Sc4In2GaN7 (R3m)

This crystal was derived from Sc4In2AlN7 (R3m; itself made from ScN by substitution) by replacing Al by Ga.

The DFT code relaxed the cell in r2SCAN, with the DFT code's soft PAW datasets, plane waves to 500 eV, Gaussian smearing of 0.02 eV. That geometry also served for the hybrid HSE06.

Computing times, on virtual CPUs of a shared AMD EPYC server
Method | k-points | One run
r2SCAN | 10×10×10 | 2.9 min on 2 CPUs
r2SCAN+D3(BJ)-ATM | 10×10×10 | 2.7 min on 1 CPU
HSE06 | 5×5×5 | 81 s on 4 CPUs
HISS | 5×5×5 | 78 s on 4 CPUs
One run is the wall time to compute the 14-atom cell from scratch, at fixed geometry with those k-points, plus any analysis of its bands, orbitals and charges, which differs between methods.

For the thermal conductivity, force constants were fitted to randomly displaced supercells, with k-meshes of their own, for the phonons' Boltzmann equation with three-phonon, four-phonon and isotope scattering. The crystal is perfect, ordered and at its 0 K volume, and conduction and scattering by electrons are left out. With r2SCAN or PBEsol, half of about 90 measured crystals came within a fifth and nine in ten within a factor of 2, not counting the softest and most anharmonic, for which no value is given. Heat that tunnels between modes is added, by Wigner's formula. Where vibrations are sensitive to thermal motion, as here, PBEsol has typically come out a sixth too low. A random alloy can conduct several times less than an ordered one, and tens of times less if its masses differ widely. A learned potential lacks long-range dipole forces, and is typically 10 to 25% from DFT.

Property | r2SCAN | HSE06
Band gap (eV) | 1.40 | 2.10
Formation energy (eV/atom) | −1.225 | n/a
Volume per atom (Å³) | 11.45 | n/a
Mean lattice thermal conductivity at 300 K (W/(m K)) | 6.25 | n/a

In r2SCAN the gap is indirect; the valence edge is mainly N p; the conduction edge is mainly Sc d. The hybrid HISS in a DFT program disagrees on the band gap, giving 2.70 eV.

At 0 K, r2SCAN finds no imaginary vibration at the zone centre.

The crystal is trigonal (R3m). Its primitive cell in POSCAR format:
Sc4In2GaN7
1.0
-3.1994 0 0
1.5997 -2.7708 0
1.5997 0.9236 18.0832
N Ga Sc In
7 1 4 2
Direct
0.2867 0.6434 0.9301
0.8592 0.9296 0.7889
0.4245 0.2122 0.6367
0.997 0.4985 0.4955
0.5692 0.7846 0.3538
0.1496 0.0748 0.2245
0.7143 0.3571 0.0714
0.8593 0.4296 0.2889
0.0012 0.0006 0.0018
0.572 0.286 0.858
0.7115 0.8557 0.5672
0.2823 0.1411 0.4234
0.1417 0.5709 0.7126
0.4315 0.7157 0.1472